Tetragonal Co2PtPd from first principles

The starting structure is a calculated one from the Alexandria database (agm005635527).

We optimised the atoms and lattice with plane-wave PBEsol in VASP, keeping the symmetry. We then ran the hybrid HSE06 (our DFT code) on the result.

Computing times, on virtual CPUs of a shared AMD EPYC server
Method | k-points | One run
PBEsol (VASP) | 13×13×3 | not given
MS1 (VASP) | 13×13×3 | not given
r2SCAN (our DFT code) | 13×13×3 | 75 s on 1 CPU
HSE06 (our DFT code) | 11×11×3 | 91 s on 12 CPUs
HISS (our DFT code) | 11×11×3 | 79 s on 12 CPUs
PBEsol+DMFT (w2dynamics) | 16×16×4 | not given
One run is the wall time to compute the 8-atom cell from scratch, at fixed geometry with those k-points, plus any analysis of its bands, orbitals and charges, which differs between methods. DMFT's k-points and times are for primitive cells, which can have fewer atoms, and one run covers its bands and all the iterations of its loop.

The anisotropy is the energy with the spins across an axis, as a mean over such directions, less that with them along it. Here that axis is the crystal's main axis of symmetry. It is the spin-orbit part alone, with no dipolar or shape energy, for a perfectly ordered crystal at 0 K, from the magnetic force theorem on a finer k-mesh than the one listed (in the first method, 24×24×5). In tests on 17 metals, PBEsol gave the measured sign for 16, but came within a factor of two for only 10. HSE06 tends to make a metal's bands too wide and its moments too large, so a GGA is often nearer to measurement. Bulk Co2PtPd was computed with parallel spins. At its relaxed geometry under PBEsol, the lower of two antiparallel starts ends within 15 meV per magnetic atom, so the true order is left open.

Tetragonal, P4/nmm (No. 129, origin choice 1), with a = 2.654 Å, c = 14.477 Å
Co 2c (1/2, 0, 0.0521), 2c (1/2, 0, 0.3058)
Pd 2c (0, 1/2, 0.4284)
Pt 2c (0, 1/2, 0.1803)

At 0 K, PBEsol in our DFT code finds no imaginary vibration at the zone centre.

Spin moment per atom (μB): PBEsol gives 1.08, HSE06 gives 1.18
Volume per atom (Å³): PBEsol gives 12.75
Magnetocrystalline anisotropy (positive for an easy axis), in meV/atom: PBEsol gives −0.177
Magnetocrystalline anisotropy per volume (positive for an easy axis), in MJ/m³: PBEsol gives −2.23

It has no band gap in PBEsol, and the states at the Fermi level are mainly Co d. It has none in HSE06 or HISS either. In our DFT code, PBEsol gives a magnetocrystalline anisotropy (positive for an easy axis) of −0.213 meV/atom and a magnetocrystalline anisotropy per volume (positive for an easy axis) of −2.68 MJ/m³. r2SCAN in our DFT code disagrees on the magnetocrystalline anisotropy (positive for an easy axis), giving 0.057 meV/atom. LDA in our DFT code disagrees on the magnetocrystalline anisotropy (positive for an easy axis), giving −0.039 meV/atom. Dynamical mean-field theory (PBEsol+DMFT in w2dynamics; U = 7.3 eV and J = 0.88 eV on Co d; U = 5.1 eV and J = 0.7 eV on Pd d) describes the paramagnet at 600 K. Such results depend on U and J. The paramagnet is a metal whose quasiparticles are damped, so its mass enhancement is rough. It has a mass enhancement of 3.3 and unscreened d moments of up to 1.5 μB.